Computed properties of RhPd2Pt6 (Immm)

RhPd2Pt6 was built from RhPt8 (I4/mmm) by replacing 25% of the Pt by Pd in an ordered pattern.

Method
We optimised the atoms and lattice with plane-wave r2SCAN in our DFT code, keeping the symmetry. For comparison we relaxed it with the hybrid HSE06 (our DFT code) and the machine-learned potential PET-OMat-S.

Computing times, on virtual CPUs of a shared AMD EPYC server
Method | k-points | One run
r2SCAN (our DFT code) | 8×8×8 | 1.9 min on 1 CPU
r2SCAN (VASP) | 8×8×8 | not given
v2-sregTM (VASP) | 8×8×8 | not given
r2SCAN+SOC (our DFT code) | 8×8×8 | 76 s on 4 CPUs
HSE06 (our DFT code) | 8×8×8 | 66 s on 16 CPUs
PET-OMat-S | n/a | under 1 s on 1 CPU
One run is the wall time to compute the 9-atom cell from scratch, at fixed geometry with those k-points, plus any analysis of its bands, orbitals and charges, which differs between methods.

HSE06 tends to make a metal's bands too wide and its moments too large, so a GGA is often nearer to measurement. The density of states is a broadened average over interpolated bands, and can be 20% or more from the value at the Fermi level itself.

Properties
Property | r2SCAN | HSE06 | PET-OMat-S
Formation energy (eV/atom) | −0.008 | 0.001 | −0.021
Volume per atom (Å³) | 15.02 | 14.87 | 15.35
Bulk modulus (GPa) | n/a | n/a | 221
Density of states within 0.4 eV of E_F (states/eV per atom) | 1.57 | 1.24 | n/a

It has no band gap in r2SCAN, and the states at the Fermi level are mainly Pt d. It has none in HSE06 either.

Stability
At 0 K, PET-OMat-S finds no imaginary vibration in a supercell of 72 atoms. Its r2SCAN energy of mixing from RhPt8 and RhPd8 in the I4/mmm structure is −17 meV/atom.

Structure
Orthorhombic, Immm (No. 71), with a = 3.927 Å, b = 8.284 Å, c = 8.310 Å
Rh 2a (0, 0, 0)
Pt 8l (0, 0.335, 0.335), 4i (0, 0, 0.332)
Pd 4g (0, 0.333, 0)